Relaxed structures: ZrNiGa

In ZrNiGa, every Zr atom was replaced by Sc or Ta. Each began in the structure of ZrNiGa, and the atoms and the lattice relaxed within its symmetry.

TaNiGa (P-62m), held on the lattice of ZrNiGa, relaxed in r2SCAN (VASP):
{"group": "P-62m", "cell": {"a": 6.847, "c": 3.444}, "sites": [["Ga", "3g", 0, 0.2659, 0.5], ["Ni", "1a", 0, 0, 0], ["Ni", "2d", "1/3", "2/3", 0.5], ["Ta", "3f", 0, 0.6048, 0]]}

TaNiGa (P-62m), held on the lattice of ZrNiGa, relaxed in PBEsol (VASP):
{"group": "P-62m", "cell": {"a": 6.802, "c": 3.426}, "sites": [["Ga", "3g", 0, 0.2658, 0.5], ["Ni", "1a", 0, 0, 0], ["Ni", "2d", "1/3", "2/3", 0.5], ["Ta", "3f", 0, 0.6045, 0]]}
